Relaxed structures: BaGaAl

Films of BaGaAl with (11-20) faces were cut to different thicknesses. Each has the bulk's composition, and bare surfaces. The in-plane lattice was held at the bulk's, and all atoms relaxed.

BaGaAl (P-6m2), relaxed in r2SCAN:
{"group": "P-6m2", "cell": {"a": 4.472, "c": 5.201}, "sites": [["Al", "1b", 0, 0, 0.5], ["Ba", "1e", "2/3", "1/3", 0], ["Ga", "1d", "1/3", "2/3", 0.5]]}

BaGaAl (P-6m2), relaxed in r2SCAN+D3(BJ)-ATM:
{"group": "P-6m2", "cell": {"a": 4.454, "c": 5.171}, "sites": [["Al", "1b", 0, 0, 0.5], ["Ba", "1e", "2/3", "1/3", 0], ["Ga", "1d", "1/3", "2/3", 0.5]]}

The (11-20) surface of BaGaAl (P-6m2), 4.4 Å film, relaxed in r2SCAN:
6
Lattice="5.201 0 0 0 7.744 0 0 0 15.2176" pbc="T T F"
Al 2.6 1.125 6.371
Ba 0 4.022 6.403
Ga 2.6 6.469 6.968
Ga 2.6 2.597 8.249
Ba 0 0.15 8.815
Al 2.6 4.997 8.847

The (11-20) surface of BaGaAl (P-6m2), 4.4 Å film, relaxed in PBEsol:
6
Lattice="5.0769 0 0 0 7.682 0 0 0 15.2176" pbc="T T F"
Al 2.539 1.137 6.366
Ba 0 3.976 6.437
Ga 2.538 6.41 6.92
Ga 2.538 2.569 8.298
Ba 0 0.135 8.78
Al 2.539 4.978 8.852

The (11-20) surface of BaGaAl (P-6m2), 4.4 Å film, relaxed in r2SCAN+D3(BJ)-ATM:
6
Lattice="5.1692 0 0 0 7.7154 0 0 0 15.2176" pbc="T T F"
Al 2.585 1.117 6.36
Ba 0 4.011 6.387
Ga 2.585 6.445 6.976
Ga 2.585 2.587 8.241
Ba 0 0.153 8.831
Al 2.585 4.975 8.858

The (11-20) surface of BaGaAl (P-6m2), 8.9 Å film, relaxed in r2SCAN:
12
Lattice="5.201 0 0 0 7.744 0 0 0 19.6529" pbc="T T F"
Ba 0 3.905 6.318
Al 2.6 1.328 6.458
Ga 2.6 6.625 6.832
Ga 2.6 2.491 8.702
Al 2.6 5.021 8.69
Ba 0 7.734 8.79
Ba 0 3.862 10.863
Al 2.6 1.149 10.963
Ga 2.6 6.363 10.951
Ga 2.6 2.753 12.821
Al 2.6 5.2 13.195
Ba 0 0.033 13.335

The (11-20) surface of BaGaAl (P-6m2), 8.9 Å film, relaxed in PBEsol:
12
Lattice="5.0769 0 0 0 7.682 0 0 0 19.6529" pbc="T T F"
Ba 0 3.882 6.367
Al 2.538 1.336 6.46
Ga 2.538 6.561 6.811
Ga 2.538 2.463 8.709
Al 2.538 4.982 8.699
Ba 0 7.663 8.803
Ba 0 3.822 10.85
Ga 2.538 6.304 10.943
Al 2.538 1.141 10.954
Ga 2.538 2.72 12.842
Al 2.538 5.177 13.193
Ba 0 0.041 13.286

The (11-20) surface of BaGaAl (P-6m2), 8.9 Å film, relaxed in r2SCAN+D3(BJ)-ATM:
12
Lattice="5.1692 0 0 0 7.7154 0 0 0 19.6529" pbc="T T F"
Ba 0 3.897 6.316
Al 2.585 1.322 6.459
Ga 2.585 6.594 6.828
Ga 2.585 2.481 8.701
Al 2.585 5.005 8.694
Ba 0 7.705 8.794
Ba 0 3.847 10.859
Al 2.585 1.147 10.959
Ga 2.585 6.339 10.952
Ga 2.585 2.736 12.825
Al 2.585 5.18 13.193
Ba 0 0.04 13.337

The (11-20) surface of BaGaAl (P-6m2), 13.3 Å film, relaxed in r2SCAN:
18
Lattice="5.201 0 0 0 7.744 0 0 0 24.0881" pbc="T T F"
Ba 0 3.942 6.344
Al 2.6 1.35 6.458
Ga 2.6 6.671 6.873
Ba 0 0.037 8.735
Ga 2.6 2.49 8.708
Al 2.6 5.039 8.711
Ba 0 3.809 10.871
Ga 2.6 6.417 10.919
Al 2.6 1.221 10.975
Al 2.6 5.093 13.113
Ga 2.6 2.545 13.17
Ba 0 7.681 13.217
Al 2.6 1.167 15.377
Ba 0 3.909 15.353
Ga 2.6 6.362 15.38
Ga 2.6 2.799 17.215
Al 2.6 5.222 17.63
Ba 0 0.07 17.744

The (11-20) surface of BaGaAl (P-6m2), 13.3 Å film, relaxed in PBEsol:
18
Lattice="5.0769 0 0 0 7.682 0 0 0 24.0881" pbc="T T F"
Ba 0 3.92 6.42
Al 2.538 1.371 6.457
Ga 2.538 6.625 6.891
Ga 2.538 2.459 8.725
Al 2.538 4.99 8.734
Ba 0 0.034 8.772
Ba 0 3.763 10.88
Ga 2.538 6.358 10.922
Al 2.538 1.208 10.984
Al 2.538 5.049 13.104
Ga 2.538 2.517 13.166
Ba 0 7.604 13.208
Ba 0 3.875 15.316
Al 2.538 1.149 15.354
Ga 2.538 6.3 15.363
Ga 2.538 2.784 17.197
Al 2.538 5.212 17.631
Ba 0 0.079 17.668

The (11-20) surface of BaGaAl (P-6m2), 13.3 Å film, relaxed in r2SCAN+D3(BJ)-ATM:
18
Lattice="5.1692 0 0 0 7.7154 0 0 0 24.0881" pbc="T T F"
Ba 0 3.933 6.352
Al 2.585 1.347 6.465
Ga 2.585 6.644 6.879
Ga 2.585 2.481 8.715
Al 2.585 5.02 8.721
Ba 0 0.035 8.752
Ba 0 3.793 10.876
Ga 2.585 6.392 10.924
Al 2.585 1.216 10.977
Al 2.585 5.074 13.111
Ga 2.585 2.534 13.165
Ba 0 7.651 13.212
Ba 0 3.893 15.336
Al 2.585 1.162 15.368
Ga 2.585 6.339 15.373
Ga 2.585 2.786 17.209
Al 2.585 5.205 17.623
Ba 0 0.076 17.736

The (11-20) surface of BaGaAl (P-6m2), 17.7 Å film, relaxed in r2SCAN:
24
Lattice="5.201 0 0 0 7.744 0 0 0 28.5233" pbc="T T F"
Ba 0 3.954 6.316
Al 2.6 1.36 6.435
Ga 2.6 6.679 6.852
Ba 0 0.052 8.714
Ga 2.6 2.5 8.688
Al 2.6 5.053 8.699
Ba 0 3.825 10.879
Ga 2.6 6.434 10.906
Al 2.6 1.247 10.955
Al 2.6 5.119 13.129
Ga 2.6 2.533 13.161
Ba 0 7.708 13.167
Al 2.6 1.247 15.394
Ba 0 3.836 15.357
Ga 2.6 6.405 15.362
Ga 2.6 2.562 17.618
Al 2.6 5.119 17.568
Ba 0 7.697 17.644
Al 2.6 1.181 19.824
Ba 0 3.924 19.81
Ga 2.6 6.372 19.836
Ga 2.6 2.807 21.671
Al 2.6 5.232 22.089
Ba 0 0.082 22.207

The (11-20) surface of BaGaAl (P-6m2), 17.7 Å film, relaxed in PBEsol:
24
Lattice="5.0769 0 0 0 7.682 0 0 0 28.5233" pbc="T T F"
Ba 0 3.935 6.416
Al 2.538 1.379 6.46
Ga 2.538 6.633 6.892
Ga 2.538 2.477 8.727
Al 2.538 5.007 8.747
Ba 0 0.051 8.776
Ba 0 3.784 10.914
Ga 2.538 6.377 10.928
Al 2.538 1.234 10.979
Al 2.538 5.07 13.134
Ga 2.538 2.508 13.171
Ba 0 7.636 13.175
Ba 0 3.795 15.349
Al 2.538 1.229 15.389
Ga 2.538 6.349 15.352
Al 2.538 5.075 17.544
Ga 2.538 2.536 17.595
Ba 0 7.625 17.609
Ba 0 3.892 19.748
Al 2.538 1.166 19.776
Ga 2.538 6.318 19.796
Ga 2.538 2.792 21.631
Ba 0 0.094 22.108
Al 2.538 5.22 22.063

The (11-20) surface of BaGaAl (P-6m2), 17.7 Å film, relaxed in r2SCAN+D3(BJ)-ATM:
24
Lattice="5.1692 0 0 0 7.7154 0 0 0 28.5233" pbc="T T F"
Ba 0 3.946 6.336
Al 2.585 1.355 6.453
Ga 2.585 6.65 6.865
Ba 0 0.051 8.739
Ga 2.585 2.493 8.705
Al 2.585 5.036 8.719
Ba 0 3.81 10.894
Ga 2.585 6.409 10.92
Al 2.585 1.241 10.966
Al 2.585 5.099 13.134
Ga 2.585 2.524 13.164
Ba 0 7.678 13.172
Al 2.585 1.241 15.39
Ba 0 3.82 15.351
Ga 2.585 6.382 15.359
Ga 2.585 2.552 17.603
Al 2.585 5.099 17.557
Ba 0 7.668 17.629
Al 2.585 1.178 19.804
Ba 0 3.908 19.784
Ga 2.585 6.351 19.819
Ga 2.585 2.793 21.658
Al 2.585 5.213 22.07
Ba 0 0.089 22.188
